PdHg2 (C2/m)

This crystal was built from PdAu2 (C2/m) by replacing Au by Hg.

Method
Structure relaxed by r2SCAN in the program VASP. Relaxed separately: PBEsol (VASP).

Computing times, on virtual CPUs of a shared Intel Xeon server
Method | k-points | One run
r2SCAN (VASP) | 10×10×6 | 3.3 min on 12 CPUs
PBEsol (VASP) | 10×10×6 | 3.8 min on 1 CPU
One run is the wall time to compute the 6-atom cell from scratch, at fixed geometry with those k-points, plus any analysis of its bands, orbitals and charges, which differs between methods.

The density of states is a broadened average over interpolated bands, and can be 20% or more from the value at the Fermi level itself.

Properties
Method | Formation energy (eV/atom) | Volume per atom (Å³) | Density of states at E_F (states/eV per atom)
r2SCAN | −0.047 | 20.21 | 0.32
PBEsol | −0.084 | 18.77 | 0.34

It has no band gap in r2SCAN. The machine-learned potential MACE-MPA-0 has no result, as it relaxes the crystal to another structure.

Structure
The crystal is monoclinic (C2/m). Its primitive cell in JSON:
{"lattice_angstrom": [[-1.9552, -1.2649, 5.2351], [1.9552, -1.2649, 5.2351], [0.0, 5.8908, 0.1351]], "species": ["Pd", "Pd", "Hg", "Hg", "Hg", "Hg"], "fractional": [[0.3688, 0.3688, 0.2033], [0.6312, 0.6312, 0.7967], [0.0, 0.0, 0.0], [0.0, 0.0, 0.5], [0.3037, 0.3037, 0.7088], [0.6963, 0.6963, 0.2912]]}